Computed properties of AgLiBeS2 (I-4m2)

AgLiBeS2 was built from KLiZnS2 (I-4m2) by replacing K by Ag, then replacing Zn by Be.

Method
The geometry is from PBEsol (VASP, 520 eV cutoff) under symmetry constraints. Single-point runs followed with the hybrid HSE06@PBE (GPAW). Values from the machine-learned potential SevenNet-0 follow a separate relaxation.

Computing times, on virtual CPUs of a shared server
Method | k-points | One run
PBEsol (VASP) | 10×10×10 | not given
HSE06@PBE (GPAW) | 6×6×6 | 8 min on 2 CPUs
SevenNet-0 | n/a | under 1 s on 1 CPU
One run is the wall time to compute the 5-atom cell from scratch, at fixed geometry with those k-points, plus any analysis of its bands, orbitals and charges, which differs between methods.

A machine-learned potential finds that this structure, once disturbed, distorts and gains at least 161 meV per atom. The formation energy's elemental references include the S8 molecule.

Structure
data_AgLiBeS2
_symmetry_space_group_name_H-M 'I-4m2'
_symmetry_Int_Tables_number 119
_cell_length_a 3.56
_cell_length_b 3.56
_cell_length_c 11.795
_cell_angle_alpha 90
_cell_angle_beta 90
_cell_angle_gamma 90
loop_
_atom_site_label
_atom_site_fract_x
_atom_site_fract_y
_atom_site_fract_z
Li1 0 0.5 0.25
S1 0 0 0.3603
Ag1 0 0 0
Be1 0.5 0 0.25

Properties
Property | Method and value
Band gap (eV) | PBEsol gives 1.53, HSE06@PBE gives 2.71
Formation energy (eV/atom) | PBEsol gives −0.547, SevenNet-0 gives −0.562
Volume per atom (Å³) | PBEsol gives 14.94, SevenNet-0 gives 15.61
Harmonic-mean electron mass (m_e) | PBEsol gives 0.201
Harmonic-mean hole mass (m_e) | PBEsol gives 0.49

In PBEsol the gap is indirect; the valence edge is mainly S p and Ag d; the conduction edge is mainly Ag s and S s.

Stability
At 0 K, SevenNet-0 finds it unstable, with imaginary vibration at the zone centre (down to 76i cm⁻¹).